Tetragonal Sc3MgGa2 from first principles

Sc3MgGa2 was derived from Sc3ZnGa2 (P4/mmm) by replacing Zn by Mg.

Structure relaxed by r2SCAN in a DFT program. Relaxed separately: the hybrid HSE06, PBEsol and the machine-learned potential PET-OMAD-S.

Computing times, on virtual CPUs of a shared Intel Xeon server
Method | k-points | One run
r2SCAN | 12×12×4 | 85 s on 1 CPU
PBEsol | 12×12×4 | 56 s on 1 CPU
r2SCAN+D3(BJ) | 12×12×4 | 55 s on 1 CPU
HSEsol | 10×10×3 | 66 s on 4 CPUs
HSE06 | 10×10×3 | 80 s on 4 CPUs
PET-OMAD-S | n/a | under 1 s on 1 CPU
One run is the wall time to compute the 6-atom cell from scratch, at fixed geometry with those k-points, plus any analysis of its bands, orbitals and charges, which differs between methods.

HSE06 tends to make a metal's bands too wide and its moments too large, so a GGA is often nearer to measurement. The density of states is a broadened average over interpolated bands, and can be 20% or more from the value at the Fermi level itself.

Property | r2SCAN | HSE06 | PBEsol | PET-OMAD-S
Formation energy (eV/atom) | −0.471 | −0.460 | −0.452 | −0.452
Volume per atom (Å³) | 19.95 | 20.02 | 19.43 | 19.54
Bulk modulus (GPa) | n/a | 70 | 70 | 63
Density of states at E_F (states/eV per atom) | 0.58 | 0.43 | 0.65 | n/a
Shear modulus (GPa) | n/a | n/a | 37 | 33
Highest phonon at Γ (cm⁻¹) | 273 | 270 | 270 | 259

It has no band gap in r2SCAN, and the states at the Fermi level are mainly Sc d. It has none in HSEsol or HSE06 either.

At 0 K, r2SCAN finds no imaginary vibration at the zone centre.

{"space_group": "P4/mmm (No. 123)", "abc_angstrom": [3.426, 3.426, 10.198], "angles": [90, 90, 90], "sites": [["Sc", "1a", 0, 0, 0], ["Sc", "2g", 0, 0, 0.3166], ["Mg", "1d", 0.5, 0.5, 0.5], ["Ga", "2h", 0.5, 0.5, 0.1636]]}